Relaxed structures: AuAlTe2

In AuAlTe2, every Al atom was replaced by Ga or In. Each began in the structure of AuAlTe2, and the atoms and the lattice relaxed within its symmetry.

AuAlTe2 (I-42d), relaxed in PBEsol+SOC (our DFT code):
{"group": "I-42d", "cell": {"a": 6.195, "c": 12.245}, "sites": [["Al", "4b", 0, 0, 0.5], ["Au", "4a", 0, 0, 0], ["Te", "8d", 0.2421, 0.75, 0.625]]}

AuAlTe2 (I-42d), relaxed in LAK (VASP):
{"group": "I-42d", "cell": {"a": 6.375, "c": 12.387}, "sites": [["Al", "4b", 0, 0, 0.5], ["Au", "4a", 0, 0, 0], ["Te", "8d", 0.2339, 0.75, 0.625]]}

AuAlTe2 (I-42d), relaxed in MS1 (VASP):
{"group": "I-42d", "cell": {"a": 6.199, "c": 12.276}, "sites": [["Al", "4b", 0, 0, 0.5], ["Au", "4a", 0, 0, 0], ["Te", "8d", 0.2444, 0.75, 0.625]]}

AuAlTe2 (I-42d), relaxed in B3LYP (our DFT code):
{"group": "I-42d", "cell": {"a": 6.387, "c": 12.407}, "sites": [["Al", "4b", 0, 0, 0.5], ["Au", "4a", 0, 0, 0], ["Te", "8d", 0.2311, 0.75, 0.625]]}

AuAlTe2 (I-42d), relaxed in rev-vdW-DF2 (CP2K):
{"group": "I-42d", "cell": {"a": 6.331, "c": 12.283}, "sites": [["Al", "4b", 0, 0, 0.5], ["Au", "4a", 0, 0, 0], ["Te", "8d", 0.2358, 0.75, 0.625]]}

AuGaTe2 (I-42d), relaxed in PBEsol+SOC (our DFT code):
{"group": "I-42d", "cell": {"a": 6.193, "c": 12.279}, "sites": [["Au", "4a", 0, 0, 0], ["Ga", "4b", 0, 0, 0.5], ["Te", "8d", 0.245, 0.75, 0.625]]}

AuGaTe2 (I-42d), relaxed in LAK (VASP):
{"group": "I-42d", "cell": {"a": 6.38, "c": 12.528}, "sites": [["Au", "4a", 0, 0, 0], ["Ga", "4b", 0, 0, 0.5], ["Te", "8d", 0.2399, 0.75, 0.625]]}

AuGaTe2 (I-42d), relaxed in MS1 (VASP):
{"group": "I-42d", "cell": {"a": 6.203, "c": 12.277}, "sites": [["Au", "4a", 0, 0, 0], ["Ga", "4b", 0, 0, 0.5], ["Te", "8d", 0.2476, 0.75, 0.625]]}

AuGaTe2 (I-42d), relaxed in B3LYP (our DFT code):
{"group": "I-42d", "cell": {"a": 6.399, "c": 12.511}, "sites": [["Au", "4a", 0, 0, 0], ["Ga", "4b", 0, 0, 0.5], ["Te", "8d", 0.2369, 0.75, 0.625]]}

AuGaTe2 (I-42d), relaxed in rev-vdW-DF2 (CP2K):
{"group": "I-42d", "cell": {"a": 6.336, "c": 12.448}, "sites": [["Au", "4a", 0, 0, 0], ["Ga", "4b", 0, 0, 0.5], ["Te", "8d", 0.2419, 0.75, 0.625]]}

AuInTe2 (I-42d), relaxed in PBEsol+SOC (our DFT code):
{"group": "I-42d", "cell": {"a": 6.374, "c": 12.805}, "sites": [["Au", "4a", 0, 0, 0], ["In", "4b", 0, 0, 0.5], ["Te", "8d", 0.2327, 0.75, 0.125]]}

AuInTe2 (I-42d), relaxed in LAK (VASP):
{"group": "I-42d", "cell": {"a": 6.565, "c": 13.107}, "sites": [["Au", "4a", 0, 0, 0], ["In", "4b", 0, 0, 0.5], ["Te", "8d", 0.2385, 0.75, 0.125]]}

AuInTe2 (I-42d), relaxed in MS1 (VASP):
{"group": "I-42d", "cell": {"a": 6.395, "c": 12.801}, "sites": [["Au", "4a", 0, 0, 0], ["In", "4b", 0, 0, 0.5], ["Te", "8d", 0.2302, 0.75, 0.125]]}

AuInTe2 (I-42d), relaxed in B3LYP (our DFT code):
{"group": "I-42d", "cell": {"a": 6.577, "c": 13.096}, "sites": [["Au", "4a", 0, 0, 0], ["In", "4b", 0, 0, 0.5], ["Te", "8d", 0.2424, 0.75, 0.125]]}

AuInTe2 (I-42d), relaxed in rev-vdW-DF2 (CP2K):
{"group": "I-42d", "cell": {"a": 6.511, "c": 13.02}, "sites": [["Au", "4a", 0, 0, 0], ["In", "4b", 0, 0, 0.5], ["Te", "8d", 0.2364, 0.75, 0.125]]}

AuGaTe2 (I-42d), held on the lattice of AuAlTe2, relaxed in r2SCAN (our DFT code):
{"group": "I-42d", "cell": {"a": 6.264, "c": 12.24}, "sites": [["Au", "4a", 0, 0, 0], ["Ga", "4b", 0, 0, 0.5], ["Te", "8d", 0.2398, 0.75, 0.625]]}

AuGaTe2 (I-42d), held on the lattice of AuAlTe2, relaxed in PBEsol (VASP):
{"group": "I-42d", "cell": {"a": 6.21, "c": 12.236}, "sites": [["Au", "4a", 0, 0, 0], ["Ga", "4b", 0, 0, 0.5], ["Te", "8d", 0.2436, 0.75, 0.625]]}

AuGaTe2 (I-42d), held on the lattice of AuAlTe2, relaxed in PBEsol+SOC (our DFT code):
{"group": "I-42d", "cell": {"a": 6.195, "c": 12.244}, "sites": [["Au", "4a", 0, 0, 0], ["Ga", "4b", 0, 0, 0.5], ["Te", "8d", 0.2449, 0.75, 0.625]]}

AuGaTe2 (I-42d), held on the lattice of AuAlTe2, relaxed in LAK (VASP):
{"group": "I-42d", "cell": {"a": 6.376, "c": 12.386}, "sites": [["Au", "4a", 0, 0, 0], ["Ga", "4b", 0, 0, 0.5], ["Te", "8d", 0.2396, 0.75, 0.625]]}

AuGaTe2 (I-42d), held on the lattice of AuAlTe2, relaxed in MS1 (VASP):
{"group": "I-42d", "cell": {"a": 6.199, "c": 12.277}, "sites": [["Au", "4a", 0, 0, 0], ["Ga", "4b", 0, 0, 0.5], ["Te", "8d", 0.2476, 0.75, 0.625]]}

AuGaTe2 (I-42d), held on the lattice of AuAlTe2, relaxed in B3LYP (our DFT code):
{"group": "I-42d", "cell": {"a": 6.387, "c": 12.408}, "sites": [["Au", "4a", 0, 0, 0], ["Ga", "4b", 0, 0, 0.5], ["Te", "8d", 0.2368, 0.75, 0.625]]}

AuGaTe2 (I-42d), held on the lattice of AuAlTe2, relaxed in HSE06 (VASP):
{"group": "I-42d", "cell": {"a": 6.259, "c": 12.235}, "sites": [["Au", "4a", 0, 0, 0], ["Ga", "4b", 0, 0, 0.5], ["Te", "8d", 0.2382, 0.75, 0.625]]}

AuGaTe2 (I-42d), held on the lattice of AuAlTe2, relaxed in rev-vdW-DF2 (CP2K):
{"group": "I-42d", "cell": {"a": 6.332, "c": 12.283}, "sites": [["Au", "4a", 0, 0, 0], ["Ga", "4b", 0, 0, 0.5], ["Te", "8d", 0.2413, 0.75, 0.625]]}
